Computed properties of RuCo2Ni2Si10 (I4/mmm)

The starting structure is that of NiSi2 (Fm-3m), with 1/5 of the Ni replaced by Ru and 2/5 of the Ni replaced by Co in one ordered arrangement.

Method
The geometry is from r2SCAN (our DFT code, 500 eV cutoff) under symmetry constraints. Values from PBEsol (our DFT code), the machine-learned potential MACE-MPA-0 and the hybrid HSE06 (our DFT code) follow a separate relaxation.

Computing times, on virtual CPUs of a shared AMD EPYC server
Method | k-points | One run
r2SCAN (our DFT code) | 8×8×8 | 1.9 min on 1 CPU
r2SCAN (VASP) | 8×8×8 | not given
PBEsol (our DFT code) | 8×8×8 | 76 s on 1 CPU
r2SCAN (our DFT code, second run) | 8×8×8 | 66 s on 1 CPU
HSE06 (our DFT code) | 8×8×8 | 58 s on 16 CPUs
MACE-MPA-0 | n/a | under 1 s on 1 CPU
One run is the wall time to compute the 15-atom cell from scratch, at fixed geometry with those k-points, plus any analysis of its bands, orbitals and charges, which differs between methods.

The properties listed below are for a state with no moment on Co or Ni. HSE06 tends to make a metal's bands too wide and its moments too large, so a GGA is often nearer to measurement. The density of states is a broadened average over interpolated bands, and can be 20% or more from the value at the Fermi level itself.

Structure
Tetragonal, I4/mmm (No. 139), with a = 3.786 Å, c = 27.420 Å
Si 8g (0, 1/2, 0.0555), 8g (0, 1/2, 0.1544), 4d (0, 1/2, 1/4)
Co 4e (0, 0, 0.2011)
Ni 4e (0, 0, 0.3947)
Ru 2a (0, 0, 0)

Properties
Property | r2SCAN | PBEsol | MACE-MPA-0 | HSE06
Formation energy (eV/atom) | −0.393 | −0.509 | −0.424 | −0.383
Bulk modulus (GPa) | n/a | 181 | 182 | 190
Density of states within 0.4 eV of E_F (states/eV per atom) | 0.28 | 0.30 | n/a | 0.23
Shear modulus (GPa) | n/a | 66 | 50 | 68

Stability
At 0 K, PBEsol finds no imaginary vibration at the zone centre, though MACE-MPA-0 finds it unstable, with imaginary vibration in a supercell of 60 atoms (down to 75i cm⁻¹).